Tetragonal Y2NiZn from first principles

The starting structure is a calculated one from the Alexandria database (agm003183746).

Our DFT code relaxed the cell in r2SCAN, with our DFT code's soft PAW datasets, plane waves to 500 eV, Gaussian smearing of 0.1 eV. That geometry also served for the hybrid HSE06 (our DFT code). A copy was also relaxed with PBEsol (our DFT code) and the machine-learned potential SevenNet-0.

Computing times, on virtual CPUs of a shared AMD EPYC server
Method | k-points | One run
r2SCAN (our DFT code) | 11×11×6 | 37 s on 1 CPU
r2SCAN (VASP) | 11×11×6 | not given
PBEsol (our DFT code) | 11×11×6 | 22 s on 1 CPU
mBEEF (VASP) | 11×11×6 | not given
r2SCAN (our DFT code, second run) | 11×11×6 | 27 s on 1 CPU
HSE06 (our DFT code) | 10×10×6 | 54 s on 4 CPUs
HISS (our DFT code) | 10×10×6 | 56 s on 4 CPUs
SevenNet-0 | n/a | under 1 s on 1 CPU
One run is the wall time to compute the 4-atom cell from scratch, at fixed geometry with those k-points, plus any analysis of its bands, orbitals and charges, which differs between methods.

The properties listed below are for a state with no moment on Ni. The Fermi velocity is from interpolated bands, which at times puts it 10 to 20% too low. HSE06 tends to make a metal's bands too wide and its moments too large, so a GGA is often nearer to measurement. The density of states is a broadened average over interpolated bands, and can be 20% or more from the value at the Fermi level itself.

Property | Method and value
Formation energy (eV/atom) | r2SCAN gives −0.370, PBEsol gives −0.363, SevenNet-0 gives −0.370
Volume per atom (Å³) | r2SCAN gives 20.80, PBEsol gives 20.12, SevenNet-0 gives 21.28
Bulk modulus (GPa) | PBEsol gives 79, SevenNet-0 gives 64
Density of states at E_F (states/eV per atom) | r2SCAN gives 0.59, HSE06 gives 0.46, PBEsol gives 0.61
Shear modulus (GPa) | PBEsol gives 36, SevenNet-0 gives 19
Debye temperature from elasticity (K) | PBEsol gives 294, SevenNet-0 gives 216
Highest phonon at Γ (cm⁻¹) | PBEsol gives 178, SevenNet-0 gives 145
Mean Fermi velocity (10⁵ m/s) | r2SCAN gives 4.9, HSE06 gives 5.9, PBEsol gives 4.6

It has no band gap in r2SCAN. It has none in HSE06 or HISS either.

At 0 K, PBEsol finds no imaginary vibration at the zone centre.

The crystal is tetragonal (P4/mmm). Its primitive cell in fractional coordinates:
a, b, c = 3.454, 3.454, 6.975 Å; α, β, γ = 90°, 90°, 90°
Ni 0.5 0.5 0
Zn 0.5 0.5 0.5
Y 0 0 0.2359
Y 0 0 0.7641